Relaxed structures: SnS2

In SnS2, one S atom in 16 was replaced by N, P or Se. All runs used one cell of 24 atoms, in which the atoms and the lattice relaxed.

N substituting for S in SnS2 (I41/amd), 1 in 16, spin-polarized, relaxed in r2SCAN (VASP):
24
Lattice="5.2134 -5.2134 -0.0436 5.1685 5.1685 0 -0.0438 0.0438 10.361" pbc="T T T"
S 3.867 -3.867 1.324
S 1.318 -1.318 1.334
Sn 3.885 -1.308 1.301
S 6.452 -1.283 1.253
S 3.9 1.269 1.27
Sn 6.476 1.283 1.301
Sn 3.902 -3.902 3.911
Sn 1.286 -1.286 3.911
S 3.863 -1.335 3.893
S 1.27 1.288 3.898
S 6.504 1.306 3.893
S 3.881 3.898 3.898
N 4.288 -4.288 6.041
Sn 6.419 -3.88 6.428
Sn 9.048 -1.251 6.428
S 1.257 -1.257 6.47
S 6.454 -1.285 6.462
S 3.786 1.382 6.51
S 6.434 -3.826 8.994
Sn 6.419 -1.251 9.031
S 8.994 -1.265 8.994
S 3.85 -1.226 9.081
S 6.395 1.318 9.081
Sn 3.817 1.352 9.057

N substituting for S in SnS2 (I41/amd), 1 in 16, spin-polarized, relaxed in PBE (VASP):
24
Lattice="5.2661 -5.2661 -0.0476 5.2205 5.2205 0 -0.0477 0.0477 10.4705" pbc="T T T"
S 3.904 -3.904 1.339
Sn 3.925 -1.321 1.315
S 6.514 -1.294 1.257
S 3.939 1.281 1.286
Sn 6.541 1.296 1.315
S 1.334 -1.334 1.354
Sn 3.945 -3.945 3.949
S 3.903 -1.353 3.93
S 1.288 1.295 3.937
S 6.574 1.317 3.93
S 3.925 3.933 3.937
Sn 1.303 -1.303 3.956
N 4.335 -4.335 6.093
Sn 6.478 -3.917 6.491
S 1.271 -1.271 6.538
S 6.517 -1.296 6.526
Sn 9.138 -1.258 6.491
S 3.816 1.404 6.584
S 6.493 -3.855 9.083
Sn 6.475 -1.255 9.118
S 9.075 -1.272 9.083
S 3.882 -1.227 9.181
S 6.448 1.338 9.181
Sn 3.846 1.374 9.156

P substituting for S in SnS2 (I41/amd), 1 in 16, spin-polarized, relaxed in r2SCAN (VASP):
24
Lattice="5.2102 -5.2102 0.0646 5.2653 5.2653 0 0.0648 -0.0648 10.4836" pbc="T T T"
S 1.336 -1.336 1.348
Sn 3.915 -1.281 1.337
S 6.5 -1.235 1.328
S 3.966 1.299 1.281
Sn 6.546 1.351 1.337
S 3.877 -3.877 1.386
Sn 3.887 -3.887 3.943
Sn 1.295 -1.295 3.932
S 3.875 -1.302 3.893
S 6.567 1.39 3.893
S 6.499 -3.944 4.034
S 9.209 -1.233 4.034
P 4.019 -4.019 6.536
S 1.339 -1.339 6.502
Sn 1.38 1.281 6.588
S 3.951 1.314 6.598
Sn 3.985 3.885 6.588
S 6.623 -1.358 6.683
Sn 6.625 -1.36 9.248
S 4.043 -1.332 9.237
S 6.597 1.223 9.237
S 1.448 1.276 9.177
Sn 4.009 1.256 9.196
S 3.989 3.818 9.177

P substituting for S in SnS2 (I41/amd), 1 in 16, spin-polarized, relaxed in PBE (VASP):
24
Lattice="5.2616 -5.2616 0.067 5.3193 5.3193 0 0.0671 -0.0671 10.5972" pbc="T T T"
S 6.564 -1.244 1.338
S 4.008 1.311 1.292
S 3.915 -3.915 1.409
S 1.353 -1.353 1.368
Sn 3.955 -1.293 1.354
Sn 6.613 1.364 1.354
S 3.912 -1.317 3.934
S 6.637 1.407 3.934
Sn 3.928 -3.928 3.988
Sn 1.309 -1.309 3.977
S 6.566 -3.988 4.079
S 9.307 -1.246 4.079
P 4.058 -4.058 6.607
S 1.356 -1.356 6.567
Sn 1.391 1.293 6.659
S 3.986 1.333 6.672
Sn 4.027 3.928 6.659
S 6.691 -1.372 6.76
Sn 6.692 -1.372 9.347
S 4.087 -1.343 9.342
S 6.662 1.233 9.342
S 1.465 1.291 9.273
Sn 4.048 1.271 9.297
S 4.028 3.855 9.273

Se substituting for S in SnS2 (I41/amd), 1 in 16, relaxed in r2SCAN (VASP):
24
Lattice="5.2253 -5.2253 0.0186 5.2441 5.2441 0 0.0186 -0.0186 10.4574" pbc="T T T"
S 3.887 -3.887 1.344
S 1.345 -1.345 1.334
Sn 3.926 -1.301 1.312
S 6.509 -1.265 1.285
S 3.965 1.279 1.278
Sn 6.545 1.318 1.312
Sn 3.92 -3.92 3.914
Sn 1.308 -1.308 3.911
S 3.889 -1.335 3.878
S 6.579 1.355 3.878
S 1.28 1.267 3.953
S 3.978 3.964 3.953
S 1.284 -1.284 6.493
Sn 1.342 1.297 6.539
Sn 3.947 3.902 6.539
Se 3.879 -3.879 6.604
S 6.599 -1.355 6.591
S 3.918 1.327 6.571
S 1.383 1.32 9.124
S 3.924 3.861 9.124
S 3.989 -1.287 9.194
Sn 6.571 -1.327 9.17
Sn 3.952 1.292 9.161
S 6.531 1.256 9.194

Se substituting for S in SnS2 (I41/amd), 1 in 16, relaxed in PBE (VASP):
24
Lattice="5.2802 -5.2802 0.0213 5.3014 5.3014 0 0.0213 -0.0213 10.5684" pbc="T T T"
Sn 3.969 -1.315 1.327
S 6.576 -1.275 1.297
S 4.012 1.289 1.288
Sn 6.616 1.333 1.327
S 3.927 -3.927 1.364
S 1.363 -1.363 1.352
S 3.928 -1.352 3.917
S 6.653 1.373 3.917
Sn 3.961 -3.961 3.958
Sn 1.323 -1.323 3.953
S 1.291 1.276 3.999
S 4.026 4.01 3.999
S 1.296 -1.296 6.559
Sn 1.357 1.311 6.609
S 3.957 1.344 6.644
Sn 3.991 3.944 6.609
Se 3.919 -3.919 6.678
S 6.674 -1.372 6.666
S 1.404 1.335 9.218
S 3.966 3.898 9.218
S 4.038 -1.301 9.294
Sn 6.644 -1.342 9.269
Sn 3.997 1.304 9.258
S 6.602 1.264 9.294
